Relaxed structures: SrHOI

Films of SrHOI with (010) faces were cut to different thicknesses. Each has the bulk's composition, and bare surfaces. The in-plane lattice was held at the bulk's, and all atoms relaxed.

SrHOI (Pnma), relaxed in r2SCAN+D3(BJ):
{"group": "Pnma", "cell": {"a": 7.691, "b": 4.235, "c": 10.705}, "sites": [["H", "4c", 0.2182, 0.75, 0.0981], ["I", "4c", 0.0261, 0.75, 0.6796], ["O", "4c", 0.1328, 0.75, 0.0323], ["Sr", "4c", 0.1793, 0.25, 0.9205]]}

The (010) surface of SrHOI (Pnma), 4.2 Å film, relaxed in HSE06:
16
Lattice="10.9686 0 0 0 7.7618 0 0 0 15.0967" pbc="T T F"
H 0.868 0.169 5.303
H 4.616 4.05 5.303
I 7.01 0.719 6.122
I 9.443 4.6 6.122
O 0.657 0.186 6.235
O 4.827 4.067 6.235
Sr 10.05 1.547 7.292
Sr 6.402 5.427 7.292
Sr 4.566 2.334 7.804
Sr 0.918 6.215 7.804
O 6.142 3.695 8.861
O 10.311 7.576 8.861
I 1.526 3.162 8.974
I 3.959 7.043 8.974
H 6.352 3.712 9.793
H 10.101 7.593 9.793

The (010) surface of SrHOI (Pnma), 4.2 Å film, relaxed in PBEsol:
16
Lattice="10.7238 0 0 0 7.6089 0 0 0 15.0967" pbc="T T F"
H 0.847 0.182 5.302
H 4.515 3.987 5.302
I 6.816 0.735 6.073
I 9.27 4.539 6.073
O 0.669 0.21 6.254
O 4.693 4.014 6.254
Sr 9.791 1.526 7.298
Sr 6.295 5.331 7.298
Sr 4.429 2.278 7.798
Sr 0.933 6.082 7.798
O 6.031 3.595 8.843
O 10.055 7.399 8.843
I 1.454 3.07 9.024
I 3.908 6.874 9.024
H 6.209 3.622 9.795
H 9.877 7.426 9.795

The (010) surface of SrHOI (Pnma), 4.2 Å film, relaxed in r2SCAN:
16
Lattice="10.827 0 0 0 7.7505 0 0 0 15.0967" pbc="T T F"
H 0.924 0.231 5.333
H 4.489 4.107 5.333
I 6.884 0.727 6.053
I 9.357 4.603 6.053
O 0.701 0.228 6.265
O 4.712 4.104 6.265
Sr 9.893 1.552 7.299
Sr 6.347 5.427 7.299
Sr 4.48 2.323 7.797
Sr 0.934 6.199 7.797
O 6.115 3.647 8.832
O 10.126 7.522 8.832
I 1.47 3.148 9.043
I 3.943 7.023 9.043
H 6.338 3.644 9.764
H 9.903 7.519 9.764

The (010) surface of SrHOI (Pnma), 4.2 Å film, relaxed in r2SCAN+D3(BJ):
16
Lattice="10.6983 0 0 0 7.6956 0 0 0 15.0967" pbc="T T F"
H 0.993 0.296 5.373
H 4.357 4.144 5.373
I 6.76 0.728 5.99
I 9.288 4.575 5.99
O 0.751 0.272 6.3
O 4.598 4.12 6.3
Sr 9.746 1.542 7.298
Sr 6.302 5.39 7.298
Sr 4.396 2.306 7.798
Sr 0.953 6.153 7.798
O 6.1 3.576 8.797
O 9.947 7.424 8.797
I 1.411 3.12 9.106
I 3.938 6.968 9.106
H 6.342 3.552 9.724
H 9.706 7.4 9.724

The (010) surface of SrHOI (Pnma), 6.3 Å film, relaxed in HSE06:
24
Lattice="10.9686 0 0 0 7.7618 0 0 0 17.1933" pbc="T T F"
H 0.149 1.524 5.781
H 5.335 5.404 5.781
I 7.01 0.166 6.269
I 9.443 4.047 6.269
O 0.472 0.874 6.408
O 5.012 4.755 6.408
Sr 4.78 2.496 6.605
Sr 0.704 6.377 6.605
Sr 10.527 1.617 8.597
H 6.734 2.455 8.597
O 5.93 2.984 8.597
I 2.177 3.86 8.597
Sr 5.926 5.498 8.597
H 9.719 6.336 8.597
O 10.523 6.865 8.597
I 3.307 7.741 8.597
Sr 4.78 2.496 10.588
Sr 0.704 6.377 10.588
O 0.472 0.874 10.785
O 5.012 4.755 10.785
I 7.01 0.166 10.925
I 9.443 4.047 10.925
H 0.149 1.524 11.412
H 5.335 5.404 11.412

The (010) surface of SrHOI (Pnma), 6.3 Å film, relaxed in PBEsol:
24
Lattice="10.7238 0 0 0 7.6089 0 0 0 17.1933" pbc="T T F"
H 0.058 1.588 5.868
H 5.304 5.392 5.868
I 6.99 0.242 6.394
I 9.096 4.047 6.394
O 0.386 0.888 6.459
O 4.976 4.693 6.459
Sr 4.626 2.466 6.634
Sr 0.736 6.271 6.634
Sr 10.025 1.514 8.597
H 6.523 2.191 8.597
O 5.807 2.86 8.597
I 2.052 3.689 8.597
Sr 6.06 5.318 8.597
H 9.563 5.995 8.597
O 10.278 6.664 8.597
I 3.31 7.494 8.597
Sr 4.626 2.466 10.559
Sr 0.736 6.271 10.559
O 0.386 0.888 10.734
O 4.976 4.693 10.734
I 6.99 0.242 10.799
I 9.096 4.047 10.799
H 0.058 1.588 11.325
H 5.304 5.392 11.325

The (010) surface of SrHOI (Pnma), 6.3 Å film, relaxed in r2SCAN:
24
Lattice="10.827 0 0 0 7.7505 0 0 0 17.1933" pbc="T T F"
H 0.086 1.55 5.816
H 5.327 5.425 5.816
I 7.077 0.242 6.35
I 9.164 4.118 6.35
O 0.399 0.888 6.437
O 5.014 4.763 6.437
Sr 4.711 2.503 6.613
Sr 0.703 6.378 6.613
Sr 10.167 1.563 8.597
H 6.639 2.348 8.597
O 5.88 2.944 8.597
I 2.087 3.784 8.597
Sr 6.073 5.438 8.597
H 9.602 6.223 8.597
O 10.36 6.82 8.597
I 3.326 7.659 8.597
Sr 4.711 2.503 10.581
Sr 0.703 6.378 10.581
I 7.077 0.242 10.844
O 0.399 0.888 10.756
I 9.164 4.118 10.844
O 5.014 4.763 10.756
H 0.086 1.55 11.377
H 5.327 5.425 11.377

The (010) surface of SrHOI (Pnma), 6.3 Å film, relaxed in r2SCAN+D3(BJ):
24
Lattice="10.6983 0 0 0 7.6956 0 0 0 17.1933" pbc="T T F"
H 0.076 1.549 5.823
H 5.273 5.397 5.823
I 7.03 0.244 6.364
O 0.417 0.894 6.437
I 9.018 4.091 6.364
O 4.932 4.742 6.437
Sr 4.638 2.481 6.611
Sr 0.711 6.328 6.611
Sr 10.025 1.547 8.597
H 6.563 2.314 8.597
O 5.807 2.913 8.597
I 2.048 3.749 8.597
Sr 6.023 5.394 8.597
H 9.485 6.161 8.597
O 10.241 6.761 8.597
I 3.301 7.596 8.597
Sr 4.638 2.481 10.582
Sr 0.711 6.328 10.582
I 7.03 0.244 10.83
O 0.417 0.894 10.756
I 9.018 4.091 10.83
O 4.932 4.742 10.756
H 0.076 1.549 11.37
H 5.273 5.397 11.37

The (010) surface of SrHOI (Pnma), 8.4 Å film, relaxed in HSE06:
32
Lattice="10.9686 0 0 0 7.7618 0 0 0 19.29" pbc="T T F"
H 0.025 0.715 5.445
H 5.459 4.596 5.445
O 0.233 0.216 6.233
O 5.251 4.097 6.233
I 9.132 3.789 6.438
I 7.321 7.67 6.438
Sr 4.791 1.929 6.831
Sr 0.693 5.81 6.831
Sr 10.154 1.106 8.211
Sr 6.299 4.987 8.211
I 2.12 3.234 8.336
I 3.364 7.115 8.336
O 5.782 2.657 8.841
O 10.671 6.538 8.841
H 6.523 2.079 9.043
H 9.929 5.96 9.043
H 1.039 1.802 10.247
H 4.445 5.683 10.247
O 0.298 1.223 10.449
O 5.187 5.104 10.449
I 7.605 0.647 10.954
I 8.848 4.527 10.954
Sr 4.669 2.774 11.079
Sr 0.815 6.655 11.079
Sr 10.275 1.952 12.459
Sr 6.178 5.833 12.459
I 3.647 0.092 12.852
I 1.837 3.973 12.852
O 5.718 3.665 13.057
O 10.735 7.546 13.057
H 5.51 3.166 13.845
H 10.943 7.047 13.845

The (010) surface of SrHOI (Pnma), 8.4 Å film, relaxed in PBEsol:
32
Lattice="10.7238 0 0 0 7.6089 0 0 0 19.29" pbc="T T F"
H 0.072 0.987 5.575
H 5.29 4.792 5.575
O 0.332 0.426 6.321
O 5.03 4.23 6.321
I 7.123 0.035 6.423
I 8.963 3.839 6.423
Sr 4.607 2.047 6.827
Sr 0.754 5.851 6.827
Sr 9.906 1.204 8.295
Sr 6.18 5.008 8.295
I 2.038 3.347 8.538
I 3.324 7.151 8.538
O 5.687 2.662 8.797
O 10.399 6.466 8.797
H 6.418 2.027 8.948
H 9.668 5.832 8.948
H 1.056 1.777 10.342
H 4.306 5.582 10.342
O 0.325 1.143 10.493
O 5.037 4.947 10.493
I 7.4 0.457 10.752
I 8.686 4.262 10.752
Sr 4.544 2.601 10.995
Sr 0.818 6.405 10.995
Sr 9.969 1.758 12.463
Sr 6.116 5.562 12.463
I 1.761 3.769 12.867
I 3.601 7.574 12.867
O 5.694 3.378 12.969
O 10.392 7.183 12.969
H 5.434 2.817 13.715
H 10.651 6.622 13.715

The (010) surface of SrHOI (Pnma), 8.4 Å film, relaxed in r2SCAN:
32
Lattice="10.827 0 0 0 7.7505 0 0 0 19.29" pbc="T T F"
H 0.06 0.915 5.508
H 5.354 4.79 5.508
O 0.328 0.395 6.269
O 5.086 4.27 6.269
I 7.204 0.022 6.395
I 9.036 3.897 6.395
Sr 4.666 2.066 6.799
Sr 0.747 5.941 6.799
Sr 10.038 1.22 8.261
Sr 6.203 5.095 8.261
I 2.064 3.397 8.49
I 3.349 7.272 8.49
O 5.742 2.722 8.789
O 10.498 6.597 8.789
H 6.49 2.125 8.917
H 9.751 6 8.917
H 1.076 1.751 10.373
H 4.337 5.626 10.373
O 0.329 1.154 10.501
O 5.085 5.029 10.501
I 7.478 0.478 10.8
I 8.763 4.354 10.8
Sr 4.624 2.655 11.029
Sr 0.789 6.53 11.029
Sr 10.08 1.809 12.491
Sr 6.161 5.684 12.491
I 1.791 3.853 12.895
I 3.623 7.729 12.895
O 5.741 3.48 13.021
O 10.499 7.355 13.021
H 5.473 2.96 13.782
H 10.767 6.835 13.782

The (010) surface of SrHOI (Pnma), 8.4 Å film, relaxed in r2SCAN+D3(BJ):
32
Lattice="10.6983 0 0 0 7.6956 0 0 0 19.29" pbc="T T F"
H 0.142 1.034 5.554
H 5.207 4.882 5.554
O 0.43 0.504 6.3
O 4.919 4.352 6.3
I 7.086 0.092 6.365
I 8.962 3.94 6.365
Sr 4.535 2.127 6.79
Sr 0.814 5.975 6.79
Sr 9.936 1.275 8.287
Sr 6.112 5.123 8.287
I 2.013 3.464 8.603
I 3.336 7.312 8.603
H 6.422 2.13 8.83
O 5.675 2.736 8.755
H 9.626 5.978 8.83
O 10.372 6.584 8.755
O 0.326 1.112 10.535
H 1.073 1.718 10.46
O 5.023 4.96 10.535
H 4.276 5.566 10.46
I 7.362 0.384 10.687
I 8.685 4.231 10.687
Sr 4.587 2.573 11.003
Sr 0.762 6.421 11.003
Sr 9.884 1.721 12.5
Sr 6.163 5.569 12.5
I 1.736 3.756 12.925
I 3.613 7.604 12.925
O 5.78 3.344 12.99
O 10.268 7.192 12.99
H 5.491 2.814 13.736
H 10.556 6.662 13.736

The (010) surface of SrHOI (Pnma), 10.5 Å film, relaxed in r2SCAN+D3(BJ):
40
Lattice="10.6983 0 0 0 7.6956 0 0 0 21.3866" pbc="T T F"
H 0.061 1.444 5.754
H 5.288 5.292 5.754
I 7.101 0.219 6.339
I 8.947 4.067 6.339
O 0.335 0.8 6.41
O 5.014 4.648 6.41
Sr 4.683 2.401 6.674
Sr 0.666 6.249 6.674
Sr 9.865 1.476 8.476
I 1.975 3.685 8.511
Sr 6.182 5.324 8.476
I 3.374 7.532 8.511
O 5.77 2.892 8.688
O 10.277 6.74 8.688
H 6.497 2.271 8.816
H 9.55 6.118 8.816
I 7.256 0.282 10.693
O 0.325 1.142 10.693
H 0.988 1.841 10.693
Sr 4.445 2.61 10.693
I 8.791 4.129 10.693
O 5.024 4.99 10.693
H 4.361 5.689 10.693
Sr 0.904 6.457 10.693
H 6.497 2.271 12.571
H 9.55 6.118 12.571
O 5.77 2.892 12.699
O 10.277 6.74 12.699
Sr 9.865 1.476 12.91
I 1.975 3.685 12.876
Sr 6.182 5.324 12.91
I 3.374 7.532 12.876
Sr 4.683 2.401 14.713
Sr 0.666 6.249 14.713
I 7.101 0.219 15.047
O 0.335 0.8 14.977
I 8.947 4.067 15.047
O 5.014 4.648 14.977
H 0.061 1.444 15.633
H 5.288 5.292 15.633
